Relaxed structures: Ba4PtO6

In Ba4PtO6, one Pt atom in 4 was replaced by Rh or In. All runs used one cell of 44 atoms, in which the atoms and the lattice relaxed.

Ba4PtO6 (R-3c), relaxed in r2SCAN:
{"group": "R-3c", "cell": {"a": 10.242, "c": 12.703}, "sites": [["Ba", "6a", 0, 0, 0.25], ["Ba", "18e", 0, 0.3687, 0.25], ["O", "36f", 0.0217, 0.1769, 0.4057], ["Pt", "6b", 0, 0, 0]]}

Ba4PtO6 (R-3c), relaxed in PBEsol:
{"group": "R-3c", "cell": {"a": 10.14, "c": 12.572}, "sites": [["Ba", "6a", 0, 0, 0.25], ["Ba", "18e", 0, 0.3678, 0.25], ["O", "36f", 0.0211, 0.1776, 0.4053], ["Pt", "6b", 0, 0, 0]]}

Ba4PtO6 (R-3c), relaxed in r2SCAN+rVV10:
{"group": "R-3c", "cell": {"a": 10.18, "c": 12.655}, "sites": [["Ba", "6a", 0, 0, 0.25], ["Ba", "18e", 0, 0.3674, 0.25], ["O", "36f", 0.0214, 0.1775, 0.4055], ["Pt", "6b", 0, 0, 0]]}

Rh substituting for Pt in Ba4PtO6 (R-3c), 1 in 4, spin-polarized, relaxed in r2SCAN:
{"group": "R-3", "cell": {"a": 10.24, "c": 25.368}, "sites": [["Ba", "6c", 0, 0, 0.124], ["Ba", "6c", 0, 0, 0.3749], ["Ba", "18f", 0.0002, 0.3688, 0.8748], ["Ba", "18f", 0.0006, 0.6316, 0.625], ["O", "18f", 0.0216, 0.177, 0.297], ["O", "18f", 0.0216, 0.8447, 0.5473], ["O", "18f", 0.0217, 0.1767, 0.7975], ["O", "18f", 0.0227, 0.8459, 0.0465], ["Pt", "3b", 0, 0, 0.5], ["Pt", "6c", 0, 0, 0.2497], ["Rh", "3a", 0, 0, 0]]}

Rh substituting for Pt in Ba4PtO6 (R-3c), 1 in 4, spin-polarized, relaxed in PBEsol:
{"group": "R-3", "cell": {"a": 10.133, "c": 25.104}, "sites": [["Ba", "6c", 0, 0, 0.1239], ["Ba", "6c", 0, 0, 0.3749], ["Ba", "18f", 0.0001, 0.3678, 0.8749], ["Ba", "18f", 0.0011, 0.6327, 0.6251], ["O", "18f", 0.021, 0.8435, 0.5474], ["O", "18f", 0.0211, 0.1777, 0.2972], ["O", "18f", 0.0212, 0.1773, 0.7976], ["O", "18f", 0.0222, 0.8446, 0.0468], ["Pt", "3b", 0, 0, 0.5], ["Pt", "6c", 0, 0, 0.2498], ["Rh", "3a", 0, 0, 0]]}

Rh substituting for Pt in Ba4PtO6 (R-3c), 1 in 4, spin-polarized, relaxed in r2SCAN+rVV10:
{"group": "R-3", "cell": {"a": 10.177, "c": 25.269}, "sites": [["Ba", "6c", 0, 0, 0.124], ["Ba", "6c", 0, 0, 0.3749], ["Ba", "18f", 0.0001, 0.6326, 0.8749], ["Ba", "18f", 0.0006, 0.3678, 0.625], ["O", "18f", 0.0213, 0.8437, 0.2971], ["O", "18f", 0.0213, 0.1774, 0.5473], ["O", "18f", 0.0214, 0.8442, 0.7976], ["O", "18f", 0.0224, 0.1774, 0.0466], ["Pt", "3b", 0, 0, 0.5], ["Pt", "6c", 0, 0, 0.2497], ["Rh", "3a", 0, 0, 0]]}

In substituting for Pt in Ba4PtO6 (R-3c), 1 in 4, spin-polarized, relaxed in r2SCAN:
{"group": "R-3", "cell": {"a": 10.287, "c": 25.485}, "sites": [["Ba", "6c", 0, 0, 0.1252], ["Ba", "6c", 0, 0, 0.3751], ["Ba", "18f", 0.0003, 0.3671, 0.1246], ["Ba", "18f", 0.0004, 0.369, 0.6252], ["In", "3a", 0, 0, 0], ["O", "18f", 0.0161, 0.1715, 0.5467], ["O", "18f", 0.0223, 0.8469, 0.7962], ["O", "18f", 0.0226, 0.8475, 0.2973], ["O", "18f", 0.0294, 0.1904, 0.051], ["Pt", "3b", 0, 0, 0.5], ["Pt", "6c", 0, 0, 0.2504]]}

In substituting for Pt in Ba4PtO6 (R-3c), 1 in 4, spin-polarized, relaxed in PBEsol:
{"group": "R-3", "cell": {"a": 10.186, "c": 25.217}, "sites": [["Ba", "6c", 0, 0, 0.1252], ["Ba", "6c", 0, 0, 0.3751], ["Ba", "18f", 0.0002, 0.6321, 0.6252], ["Ba", "18f", 0.0003, 0.6336, 0.1247], ["In", "3a", 0, 0, 0], ["O", "18f", 0.0155, 0.8433, 0.5469], ["O", "18f", 0.0221, 0.1763, 0.7963], ["O", "18f", 0.0222, 0.1759, 0.2975], ["O", "18f", 0.0299, 0.8377, 0.0515], ["Pt", "3b", 0, 0, 0.5], ["Pt", "6c", 0, 0, 0.2505]]}

In substituting for Pt in Ba4PtO6 (R-3c), 1 in 4, spin-polarized, relaxed in r2SCAN+rVV10:
{"group": "R-3", "cell": {"a": 10.223, "c": 25.388}, "sites": [["Ba", "6c", 0, 0, 0.1251], ["Ba", "6c", 0, 0, 0.3751], ["Ba", "18f", 0.0001, 0.6338, 0.1248], ["Ba", "18f", 0.0003, 0.6325, 0.6252], ["In", "3a", 0, 0, 0], ["O", "18f", 0.0162, 0.844, 0.5468], ["O", "18f", 0.0219, 0.1761, 0.7964], ["O", "18f", 0.0222, 0.1756, 0.2973], ["O", "18f", 0.0292, 0.8382, 0.051], ["Pt", "3b", 0, 0, 0.5], ["Pt", "6c", 0, 0, 0.2504]]}
